Relaxed structures: Ta2TiO6

The amount of N in Ta2TiO6 was varied, by putting it in place of one O atom (site 4 of 5) in cells of 36 and 18 atoms. In each cell the atoms and the lattice relaxed.

Ta2TiO6 (C2/m), spin-polarized, relaxed in r2SCAN:
{"group": "C2/m", "cell": {"a": 9.08, "b": 6.767, "c": 7.392, "beta": 113.88}, "sites": [["O", "4g", 0, 0.3068, 0], ["O", "4i", 0.0646, 0.5, 0.371], ["O", "4i", 0.1032, 0, 0.3064], ["O", "4i", 0.2405, 0, 0.0352], ["O", "8j", 0.1737, 0.2029, 0.6733], ["Ta", "4i", 0.1704, 0.5, 0.171], ["Ta", "4i", 0.1789, 0.5, 0.6732], ["Ti", "2a", 0, 0, 0], ["Ti", "2c", 0, 0, 0.5]]}

Ta2TiO6 (C2/m), spin-polarized, relaxed in PBEsol (doubtful):
{"group": "C2/m", "cell": {"a": 9.0, "b": 6.772, "c": 7.398, "beta": 115.37}, "sites": [["O", "4g", 0, 0.2992, 0], ["O", "4i", 0.0654, 0.5, 0.3676], ["O", "4i", 0.0977, 0, 0.3057], ["O", "4i", 0.2399, 0, 0.0306], ["O", "8j", 0.1669, 0.2049, 0.6661], ["Ta", "4i", 0.169, 0.5, 0.1734], ["Ta", "4i", 0.1812, 0.5, 0.6761], ["Ti", "2a", 0, 0, 0], ["Ti", "2c", 0, 0, 0.5]]}

N substituting for O (site 4 of 5) in Ta2TiO6 (C2/m), 4.17% N, spin-polarized, relaxed in r2SCAN:
36
Lattice="0 -6.7563 0 -1.5052 3.3782 -6.7798 9.0784 0 0.0859" pbc="T T T"
O 3.044 -2.073 -6.733
O 7.556 -1.304 -6.674
O 7.556 1.304 -6.674
O 3.044 2.073 -6.733
O 0.56 -3.378 -6.536
O 5.104 0 -6.461
Ta 4.069 -3.378 -5.565
Ta -0.478 0 -5.621
O 3.05 0 -4.672
O 7.578 -3.378 -4.636
O 0.476 -1.364 -4.58
O 0.476 1.364 -4.58
Ta 0.403 -3.378 -4.466
O 5.01 -2.009 -4.5
Ta 4.968 0 -4.518
O 5.01 2.009 -4.5
O 2.512 -3.378 -4.253
O 7.043 0 -4.181
Ti 1.527 0 -3.378
Ti 6.03 -3.378 -3.298
N 0.541 -3.378 -2.497
O 5.084 0 -2.462
O 2.6 -5.396 -2.194
Ta 2.55 -3.378 -2.206
O 2.6 -1.361 -2.194
O 7.073 -4.751 -2.123
O 7.073 -2.005 -2.123
O -0.008 0 -2.096
Ta 7.14 0 -2.131
O 4.533 -3.378 -2.027
Ta 8.103 -3.378 -1.13
Ta 3.49 0 -1.096
O 2.474 -3.378 -0.223
O 7.003 0 -0.163
Ti 4.557 -3.378 0.023
Ti 0.001 0 -0.023

N substituting for O (site 4 of 5) in Ta2TiO6 (C2/m), 4.17% N, spin-polarized, relaxed in PBEsol (doubtful):
36
Lattice="0 -6.7531 0 -1.43 3.3765 -6.7074 9.0033 0 0.0009" pbc="T T T"
O 3.053 -2.026 -6.681
O 7.54 -1.341 -6.677
O 7.54 1.341 -6.677
O 3.053 2.026 -6.681
O 0.583 -3.377 -6.494
O 5.091 0 -6.464
Ta -0.425 0 -5.585
Ta 4.098 -3.377 -5.55
O 7.529 -3.377 -4.682
O 3.042 0 -4.675
O 5.09 -1.994 -4.494
O 0.554 -1.366 -4.525
Ta 4.96 0 -4.502
O 0.554 1.366 -4.525
O 5.09 1.994 -4.494
Ta 0.442 -3.377 -4.425
O 2.536 -3.377 -4.263
O 7.048 0 -4.23
Ti 1.535 0 -3.36
Ti 6.003 -3.377 -3.344
O 5.047 0 -2.459
N 0.55 -3.377 -2.448
O 2.587 -5.395 -2.24
O 6.98 -4.756 -2.199
Ta 2.561 -3.377 -2.232
O 6.98 -1.997 -2.199
O 2.587 -1.358 -2.24
Ta 7.114 0 -2.204
O 0.056 0 -2.055
O 4.555 -3.377 -2.015
Ta 8.03 -3.377 -1.201
Ta 3.492 0 -1.099
O 2.467 -3.377 -0.244
O 6.953 0 -0.226
Ti 4.523 -3.377 -0.014
Ti 8.997 0 -0.02

N substituting for O (site 4 of 5) in Ta2TiO6 (C2/m), 8.33% N, spin-polarized, relaxed in r2SCAN:
18
Lattice="4.537 -3.3729 0.0559 4.537 3.3729 0.0559 -3.0131 0 6.7341" pbc="T T T"
O 4.536 -1.309 0.079
O 4.536 1.309 0.079
O 2.069 0 0.276
Ta 5.577 0 1.214
O 0.014 0 2.07
O 1.994 -2.016 2.211
O 1.994 2.016 2.211
Ta 1.916 0 2.294
O 4.039 0 2.548
Ti 7.536 0 3.504
N 2.055 0 4.29
O 4.077 -2.012 4.627
Ta 4.031 0 4.588
O 4.077 2.012 4.627
O 6.04 0 4.764
Ta 0.529 0 5.589
O 4.01 0 6.572
Ti -2.976 0 6.705

N substituting for O (site 4 of 5) in Ta2TiO6 (C2/m), 8.33% N, spin-polarized, relaxed in PBEsol (doubtful):
18
Lattice="4.4972 -3.3703 0.0185 4.4972 3.3703 0.0185 -3.0417 0 6.7007" pbc="T T T"
O 4.46 -1.343 0.064
O 4.46 1.343 0.064
O 1.972 0 0.238
Ta 5.54 0 1.132
O -0.036 0 2.005
O 2.012 -2.005 2.192
O 2.012 2.005 2.192
Ta 1.885 0 2.306
O 3.98 0 2.461
Ti 7.442 0 3.394
N 1.999 0 4.29
O 3.975 -2.013 4.513
Ta 3.986 0 4.464
O 3.975 2.013 4.513
O 6.002 0 4.738
Ta 0.476 0 5.561
O 3.952 0 6.484
Ti -2.998 0 6.678
